Crystal record: YFe2RhGe2 (Cmmm)

The starting structure is that of YRh3Si2 (Imma), with the Rh on one of its sites replaced by Fe, and Si replaced by Ge.

VASP relaxed the atoms and the lattice in PBE, with PBE PAW potentials (Fe_pv, Ge_d, Y_sv, Rh_pv), a 520 eV cutoff, Gaussian smearing of 0.1 eV and 6×6×6 k-points along the computed cell's own vectors. The spins are collinear and spin–orbit coupling is left out, so no moment has an orbital part. An atom's moment is the part within a sphere round it, so the atoms' moments needn't add up to the cell's. In a test, such moments on V to Ni lay typically 0.2 to 0.4 μB from measured ordered moments. In a test, a search of spin orders like the one below ended with antiparallel spins for three in four known antiferromagnets, and with parallel ones for seven in eight ferromagnets.

Computing times, on virtual CPUs of a shared Intel Xeon server
Method | k-points | Work | Runs | Total CPU time
PBE (VASP) | 6×6×6 | 1 cell of 12 atoms, relaxed | 7 | 7.6 h
A total includes any relaxation, mostly from another method's geometry, and further runs for band edges, spin states, other properties or references, whose cells and meshes can differ.

The PBE formation energy is against the pure elements, each relaxed by the same method, and has no fitted corrections. In a test on known compounds, such values lay typically 0.05 eV per atom from measured enthalpies, and over 0.18 in one case of ten. It doesn't show whether the crystal is stable against other compounds.

Net spin moment of the 12-atom cell: PBE gives 4.71 μB
Formation energy: PBE gives −0.481 eV/atom
Volume: PBE gives 15.72 Å³ per atom

In PBE the state given has parallel spins, and no gap or one of under 0.1 eV. Its spins started with sizes of 3 μB on Fe. The crystal was first relaxed from a start with parallel spins, and two other patterns of signs were then tried at that geometry. The first state is the one given. The nearest other had antiparallel spins that cancel, and lay 10 meV per atom of Fe above it. An order that wasn't tried may lie lower. The relaxation kept the symmetry of the atoms and their starting spins. Any distortions of under 0.02 Å were then averaged out. The crystal started in the space group Imma and ended in Cmmm.

The crystal is orthorhombic (Cmmm). Its 12-atom cell in POSCAR format:
YFe2RhGe2
1.0
-3.8001 4.7984 2.5861
3.8001 -4.7984 2.5861
3.8001 4.7984 -2.5861
Fe Ge Y Rh
4 4 2 2
Direct
0.5 0.75 0.25
0 0.75 0.75
0.5 0.25 0.75
0 0.25 0.25
0.325 0.75 0.575
0.675 0.25 0.425
0.325 0.25 0.075
0.675 0.75 0.925
0 0.25 0.75
0 0.75 0.25
0.5 0.5 0.5
0.5 0 0

Spin moments in μB, in the same order of atoms:
PBE: 1.40 1.40 1.40 1.40 −0.05 −0.05 −0.05 −0.05 −0.18 −0.18 0.00 0.00